Computed properties of GaSeBr (P21/m)

This crystal was modelled from AlSCl (P21/m) by replacing Al by Ga, then replacing S by Se, then replacing Cl by Br.

Our DFT code relaxed the cell in r2SCAN+D3(BJ), with our DFT code's soft PAW datasets, plane waves to 500 eV, Gaussian smearing of 0.02 eV. A copy was also relaxed with the hybrid HSE06+D3 (VASP), rVV10 (our DFT code) and the machine-learned potential SevenNet-0+D3(BJ).

Computing times, on virtual CPUs of a shared AMD EPYC server
Method | k-points | One run
r2SCAN+D3(BJ) (our DFT code) | 5×7×4 | 50 s on 1 CPU
r2SCAN+D3(BJ) (GPAW) | 5×7×4 | not given
rVV10 (our DFT code) | 5×7×4 | 30 s on 1 CPU
SCAN (GPAW) | 5×7×4 | not given
HSE06+D3 (VASP) | 3×4×2 | not given
DD-RSH-CAM (VASP) | 3×4×2 | not given
SevenNet-0+D3(BJ) | n/a | under 1 s on 1 CPU
One run is the wall time to compute the 6-atom cell from scratch, at fixed geometry with those k-points, plus any analysis of its bands, orbitals and charges, which differs between methods. One run of DD-RSH-CAM (VASP) leaves out the run for its permittivity. Semilocal runs correct the energies, forces and stresses of HSE06+D3 (VASP) for a coarse k-mesh, and a single run's time leaves them out.

The formation energy's elemental references include the Br2 molecule. HSE06+D3 (VASP): In tests on layered crystals, this functional mostly had a layer's own lattice within 1%, but put the layers 2 to 3% too far apart. The HSE06+D3 k-mesh is coarse, which can put its gap about 0.1 eV off.

Property | r2SCAN+D3(BJ) | HSE06+D3 | rVV10 | SevenNet-0+D3(BJ)
Band gap (eV) | 2.15 | 2.98 | 1.31 | n/a
Formation energy (eV/atom) | −0.900 | n/a | −0.782 | −0.817
Volume per atom (Å³) | 28.30 | 30.18 | 28.43 | 27.96
Bulk modulus (GPa) | n/a | n/a | 18 | 15
Harmonic-mean electron mass (m_e) | 0.359 | n/a | 0.318 | n/a
Harmonic-mean hole mass (m_e) | 0.82 | n/a | 0.63 | n/a
Shear modulus (GPa) | n/a | n/a | 10 | 8
Highest TO phonon at Γ (cm⁻¹) | 331 | 333 | 304 | 305

In r2SCAN+D3(BJ) the gap is indirect; the valence edge is mainly Se p and Br p; the conduction edge is mainly Ga s and Se p.

At 0 K, r2SCAN+D3(BJ) finds no imaginary vibration at the zone centre.

The crystal is monoclinic (P21/m). Its primitive cell in POSCAR format:
GaSeBr
1.0
5.6827 0 0.0996
0 3.8229 0
-0.0107 0 7.8156
Ga Se Br
2 2 2
Direct
0.0283 0.75 0.1624
0.9717 0.25 0.8376
0.2336 0.75 0.8785
0.7664 0.25 0.1215
0.2745 0.75 0.3894
0.7255 0.25 0.6106

Ga has 1 Br at 2.28 and 3 Se at 2.45 to 2.49 Å.